Crystal record: CrMoCSi (R3m)

CrMoCSi was built from TiMoCSi (R3m; itself made from TiMoC2 by substitution) by replacing Ti by Nb, then replacing Nb by Cr.

We optimised the atoms and lattice with plane-wave r2SCAN in VASP, keeping the symmetry. We then ran LDA (GPAW) on the result. For comparison we relaxed it with PBEsol (VASP) and the machine-learned potential SevenNet-l3i5.

Computing times, on virtual CPUs of a shared Intel Xeon server
Method | k-points | One run
r2SCAN (VASP) | 15×15×15 | not given
r2SCAN (GPAW) | 15×15×15 | 10 min on 8 CPUs
PBEsol (VASP) | 15×15×15 | not given
LDA (GPAW) | 15×15×15 | 8.4 min on 2 CPUs
LAK (VASP) | 15×15×15 | not given
SevenNet-l3i5 | n/a | under 1 s on 1 CPU
One run is the wall time to compute the 4-atom cell from scratch, at fixed geometry with those k-points, plus any analysis of its bands, orbitals and charges, which differs between methods.

The properties listed below are for a state with no moment on Cr. The formation energy's elemental references include diamond-cubic C. The Fermi velocity is from interpolated bands, which at times puts it 10 to 20% too low. The density of states is a broadened average over interpolated bands, and can be 20% or more from the value at the Fermi level itself.

The crystal is trigonal (R3m). Its primitive cell in POSCAR format:
CrMoCSi
1.0
0.6677 -2.4396 1.4603
0 0 2.9206
-5.8969 -2.488 -1.4603
C Si Cr Mo
1 1 1 1
Direct
0.2567 0.4865 0.2298
0.7448 0.5105 0.7657
0.9753 0.0495 0.0742
0.5232 0.9535 0.4303

Property | r2SCAN | PBEsol | SevenNet-l3i5 | LDA
Formation energy (eV/atom) | −0.008 | −0.180 | −0.159 | n/a
Volume per atom (Å³) | 11.72 | 11.52 | 12.02 | n/a
Bulk modulus (GPa) | n/a | n/a | 195 | n/a
Density of states at E_F (states/eV per atom) | 0.79 | 0.83 | n/a | 0.87
Highest phonon at Γ (cm⁻¹) | n/a | 677 | 588 | n/a
Mean Fermi velocity (10⁵ m/s) | 3.2 | 3.1 | n/a | 3.0

It has no band gap in r2SCAN, and the states at the Fermi level are mainly Cr d and Mo d.

At 0 K, PBEsol finds no imaginary vibration at the zone centre, though SevenNet-l3i5 finds a vibration that is very soft or unstable.